LiGeP2 (I-42d)

This crystal was modelled from CuGeP2 (I-42d) by replacing Cu by Li.

The geometry is from r2SCAN (500 eV cutoff) under symmetry constraints. Values from the hybrid HSE06, PBEsol and the machine-learned potential MACE-MPA-0 follow a separate relaxation.

Computing times, on virtual CPUs of a shared AMD EPYC server
Method | k-points | One run
r2SCAN | 9×9×9 | 75 s on 1 CPU
PBEsol | 9×9×9 | 37 s on 1 CPU
r2SCAN+SOC | 9×9×9 | 66 s on 2 CPUs
HSE06 | 7×7×7 | 50 s on 6 CPUs
MACE-MPA-0 | n/a | under 1 s on 1 CPU
One run is the wall time to compute the 8-atom cell from scratch, at fixed geometry with those k-points, plus any analysis of its bands, orbitals and charges, which differs between methods.

A machine-learned potential finds that this structure, once disturbed, distorts and gains at least 131 meV per atom. The formation energy's elemental references include orthorhombic P. HSE06 tends to make a metal's bands too wide and its moments too large, so a GGA is often nearer to measurement. The density of states is a broadened average over interpolated bands, and can be 20% or more from the value at the Fermi level itself.

The crystal is tetragonal (I-42d). Its primitive cell in extended XYZ format, in Å:
8
Lattice="-2.9109 2.9109 4.8867 2.9109 -2.9109 4.8867 2.9109 2.9109 -4.8867" pbc="T T T"
P 1.455 1.332 3.665
P 4.243 1.455 1.222
P 1.455 1.579 -1.222
P -1.332 1.455 6.108
Li 0 2.911 2.443
Li 0 0 0
Ge 2.911 0 2.443
Ge 0 0 4.887

Property | Method and value
Formation energy (eV/atom) | r2SCAN gives −0.077, HSE06 gives −0.010, PBEsol gives −0.025, MACE-MPA-0 gives −0.145
Volume per atom (Å³) | r2SCAN gives 20.70, HSE06 gives 20.53, PBEsol gives 20.25, MACE-MPA-0 gives 21.35
Density of states at E_F (states/eV per atom) | r2SCAN gives 0.72, HSE06 gives 0.56, PBEsol gives 0.70
Highest phonon at Γ (cm⁻¹) | PBEsol gives 425, MACE-MPA-0 gives 359

It has no band gap in r2SCAN, and the states at the Fermi level are mainly P p. It has none in HSE06 either.

At 0 K, PBEsol finds it unstable against strain.